Relaxed structures: CdZnS2

Films of CdZnS2 with (110) faces were cut to different thicknesses. Each has the bulk's composition, and bare surfaces. Indices refer to the conventional cell of the ordered crystal (Pmc21). The in-plane lattice was held at the bulk's, and all atoms relaxed.

The (110) surface of CdZnS2 (Pmc21), 3.4 Å film, relaxed in HSE06:
8
Lattice="6.5336 0 0 0 8.0123 0 0 0 14.2286" pbc="T T F"
S 0.862 3.054 6.265
S 1.079 6.88 6.446
Zn 6.432 5.001 6.916
Cd 6.38 0.927 7
Cd 3.113 3.007 7.229
Zn 3.165 6.946 7.312
S 4.346 5.066 7.782
S 4.128 0.88 7.963

The (110) surface of CdZnS2 (Pmc21), 3.4 Å film, relaxed in PBEsol:
8
Lattice="6.4676 0 0 0 7.9161 0 0 0 14.2286" pbc="T T F"
S 0.851 3.021 6.239
S 1.076 6.797 6.43
Zn 6.367 4.942 6.917
Cd 6.31 0.918 7.004
Cd 3.076 2.969 7.225
Zn 3.133 6.861 7.312
S 4.31 5.006 7.798
S 4.084 0.866 7.989

The (110) surface of CdZnS2 (Pmc21), 3.4 Å film, relaxed in r2SCAN:
8
Lattice="6.5157 0 0 0 7.9823 0 0 0 14.2286" pbc="T T F"
S 0.846 3.047 6.252
S 1.087 6.849 6.459
Zn 6.42 4.983 6.914
Cd 6.36 0.921 7.017
Cd 3.102 2.998 7.211
Zn 3.162 6.918 7.314
S 4.345 5.053 7.769
S 4.104 0.872 7.976

The (110) surface of CdZnS2 (Pmc21), 6.8 Å film, relaxed in HSE06:
16
Lattice="6.5336 0 0 0 8.0123 0 0 0 17.6355" pbc="T T F"
S 0.723 3.057 6.349
S 0.98 6.848 6.335
Cd 3.044 2.992 7.037
Zn 3.057 6.932 7.134
Cd 0.127 0.895 7.452
Zn 0.142 5.004 7.458
S 4.271 5.062 7.667
S 4.094 0.858 7.826
S 0.827 5.043 9.809
S 1.004 0.839 9.969
Zn 3.409 0.897 10.178
Cd 3.394 5.006 10.184
Zn 6.324 6.981 10.501
Cd 6.311 2.909 10.598
S 3.99 2.844 11.286
S 4.247 7.065 11.3

The (110) surface of CdZnS2 (Pmc21), 6.8 Å film, relaxed in PBEsol:
16
Lattice="6.4676 0 0 0 7.9161 0 0 0 17.6355" pbc="T T F"
S 0.966 6.765 6.347
S 0.698 3.023 6.366
Cd 2.992 2.955 7.096
Zn 3.012 6.848 7.174
Cd 0.142 0.883 7.501
Zn 0.155 4.948 7.489
S 4.245 5.007 7.662
S 4.061 0.841 7.847
S 0.828 4.989 9.789
S 1.011 0.823 9.974
Zn 3.389 0.882 10.146
Cd 3.376 4.947 10.134
Cd 6.226 2.875 10.539
Zn 6.246 6.898 10.462
S 3.932 2.807 11.269
S 4.2 6.981 11.289

The (110) surface of CdZnS2 (Pmc21), 6.8 Å film, relaxed in r2SCAN:
16
Lattice="6.5157 0 0 0 7.9823 0 0 0 17.6355" pbc="T T F"
S 0.985 6.816 6.341
S 0.705 3.051 6.367
Cd 3.024 2.983 7.069
Zn 3.042 6.906 7.154
Cd 0.135 0.885 7.48
Zn 0.147 4.992 7.471
S 4.273 5.056 7.65
S 4.082 0.845 7.837
S 0.824 5.033 9.798
S 1.015 0.823 9.986
Zn 3.405 0.887 10.165
Cd 3.393 4.994 10.155
Zn 6.3 6.955 10.481
Cd 6.282 2.896 10.567
S 3.962 2.828 11.269
S 4.242 7.045 11.295

The (110) surface of CdZnS2 (Pmc21), 10.2 Å film, relaxed in HSE06:
24
Lattice="6.5336 0 0 0 8.0123 0 0 0 21.0425" pbc="T T F"
S 0.664 3.06 6.345
S 0.932 6.834 6.339
Cd 2.999 2.988 6.949
Zn 3.017 6.935 7.096
Cd 0.104 0.892 7.473
Zn 0.128 4.997 7.51
S 4.241 5.052 7.592
S 4.063 0.868 7.768
S 0.801 5.031 9.843
S 0.997 0.825 9.923
Cd 3.359 4.967 10.027
Zn 3.354 0.903 10.061
Cd 0.092 2.901 11.016
Zn 0.088 6.965 10.982
S 4.263 7.043 11.119
S 4.068 2.837 11.2
S 0.796 7 13.275
S 0.974 2.816 13.45
Zn 3.395 2.871 13.533
Cd 3.371 6.976 13.569
Zn 6.284 0.933 13.947
Cd 6.266 4.88 14.094
S 4.198 1.034 14.703
S 3.93 4.808 14.697

The (110) surface of CdZnS2 (Pmc21), 10.2 Å film, relaxed in PBEsol:
24
Lattice="6.4676 0 0 0 7.9161 0 0 0 21.0425" pbc="T T F"
S 0.64 3.035 6.375
S 0.92 6.748 6.376
Cd 2.945 2.955 7.036
Zn 2.974 6.855 7.167
Cd 0.113 0.886 7.518
Zn 0.134 4.94 7.56
S 4.215 5 7.616
S 4.032 0.857 7.812
S 0.79 4.971 9.85
S 0.997 0.813 9.933
Cd 3.324 4.909 10.018
Zn 3.325 0.891 10.065
Cd 0.09 2.864 11.025
Zn 0.091 6.882 10.977
S 4.231 6.96 11.11
S 4.024 2.802 11.193
S 0.798 6.916 13.23
S 0.981 2.774 13.426
Zn 3.368 2.833 13.483
Cd 3.347 6.887 13.525
Zn 6.208 0.918 13.875
Cd 6.179 4.818 14.007
S 4.154 1.026 14.666
S 3.874 4.739 14.668

The (110) surface of CdZnS2 (Pmc21), 10.2 Å film, relaxed in r2SCAN:
24
Lattice="6.5157 0 0 0 7.9823 0 0 0 21.0425" pbc="T T F"
S 0.645 3.06 6.364
S 0.938 6.802 6.358
Cd 2.977 2.986 6.986
Zn 3.004 6.914 7.133
Cd 0.108 0.888 7.495
Zn 0.129 4.985 7.53
S 4.242 5.049 7.593
S 4.051 0.864 7.787
S 0.793 5.018 9.845
S 1.007 0.814 9.935
Cd 3.35 4.951 10.022
Zn 3.348 0.898 10.061
Cd 0.092 2.888 11.021
Zn 0.091 6.94 10.981
S 4.264 7.025 11.108
S 4.051 2.821 11.198
S 0.793 6.975 13.255
S 0.984 2.789 13.45
Zn 3.387 2.853 13.512
Cd 3.365 6.951 13.547
Zn 6.261 0.925 13.909
Cd 6.235 4.853 14.056
S 4.196 1.036 14.685
S 3.903 4.778 14.679

The (110) surface of CdZnS2 (Pmc21), 10.2 Å film, relaxed in r2SCAN+D3(BJ)-ATM:
24
Lattice="6.4939 0 0 0 7.9521 0 0 0 21.0425" pbc="T T F"
S 0.639 3.049 6.364
S 0.934 6.778 6.357
Cd 2.965 2.976 6.998
Zn 2.992 6.89 7.145
Cd 0.107 0.885 7.504
Zn 0.129 4.967 7.536
S 4.23 5.031 7.607
S 4.04 0.863 7.801
S 0.791 4.998 9.841
S 1.005 0.811 9.933
Cd 3.338 4.932 10.027
Zn 3.338 0.896 10.067
Cd 0.091 2.877 11.015
Zn 0.091 6.912 10.976
S 4.252 6.998 11.11
S 4.038 2.811 11.201
S 0.793 6.946 13.241
S 0.983 2.778 13.436
Zn 3.376 2.842 13.506
Cd 3.354 6.924 13.539
Zn 6.239 0.919 13.897
Cd 6.212 4.833 14.045
S 4.181 1.031 14.685
S 3.886 4.76 14.679
